Relaxed structures: ScBAs2

In ScBAs2, one Sc atom in 9 (12-fold site) was replaced by Cd or Sn. All runs used one cell of 36 atoms, in which the atoms and the lattice relaxed.

Cd substituting for Sc (12-fold site) in ScBAs2 (Cm), 1 in 9, relaxed in PBE:
36
Lattice="0 2.3497 8.0031 -5.1355 -7.7771 0.0604 5.1355 -7.7771 0.0604" pbc="T T T"
B 3.424 -8.365 0.861
B -3.426 -8.266 0.87
B 0.002 -8.266 0.87
As 1.715 -11.49 1.635
As -0.003 -3.713 1.574
As -1.712 -11.419 1.71
As -1.712 -5.453 2.009
As 1.721 -5.39 2.115
As -0.009 -13.167 2.175
As 3.424 -8.271 2.889
As -3.433 -8.211 2.908
As 0.009 -8.211 2.908
B -1.712 -9.035 3.689
B 1.714 -9.042 3.723
B -0.002 -1.265 3.663
Sc -1.712 -3.265 3.927
Sc -0.002 -10.995 4.017
Sc 1.714 -3.218 3.957
Sc -1.712 -6.87 5.038
Sc 0.021 0.874 5.013
Sc 1.691 -6.903 5.074
B 0.003 -1.665 5.228
B -1.712 -9.383 5.259
B 1.709 -9.443 5.289
As 3.424 -4.855 5.263
As -3.428 -4.827 5.325
As 0.004 -4.827 5.325
As -0.01 -9.202 6.438
As -1.712 -1.484 6.395
As 1.721 -1.425 6.378
Cd 3.424 -3.709 7.734
Sc -3.499 -3.419 7.673
Sc 0.075 -3.419 7.673
As -1.712 -6.143 7.839
As 0.039 1.457 7.804
As 1.673 -6.32 7.865

Sn substituting for Sc (12-fold site) in ScBAs2 (Cm), 1 in 9, relaxed in PBE:
36
Lattice="0 2.3588 8.0204 -5.1332 -7.8011 0.0586 5.1332 -7.8011 0.0586" pbc="T T T"
B 3.422 -8.446 0.862
B -3.428 -8.193 0.88
B 0.006 -8.193 0.88
As 1.682 -11.516 1.643
As 0.029 -3.715 1.584
As -1.711 -11.462 1.76
As -1.711 -5.434 1.987
As 1.718 -5.415 2.129
As -0.007 -13.216 2.187
As 3.422 -8.297 2.896
As -3.432 -8.223 2.925
As 0.009 -8.223 2.925
B -1.711 -9.054 3.698
B 1.719 -9.075 3.728
B -0.008 -1.274 3.67
Sc 0.004 -11.016 4.043
Sc -1.711 -3.263 3.951
Sc 1.707 -3.215 3.984
Sc 0.052 0.878 5.02
Sc -1.711 -6.905 5.078
Sc 1.659 -6.923 5.079
As 3.422 -4.93 5.129
B -0.005 -1.663 5.241
B 1.717 -9.464 5.3
B -1.711 -9.423 5.263
As -3.416 -4.836 5.35
As -0.006 -4.836 5.35
As -0.013 -9.193 6.439
As -1.711 -1.483 6.417
As 1.724 -1.392 6.38
Sn 3.422 -3.904 7.655
Sc -3.548 -3.403 7.671
Sc 0.125 -3.403 7.671
As 0.048 1.415 7.833
As 1.663 -6.386 7.892
As -1.711 -6.156 7.889
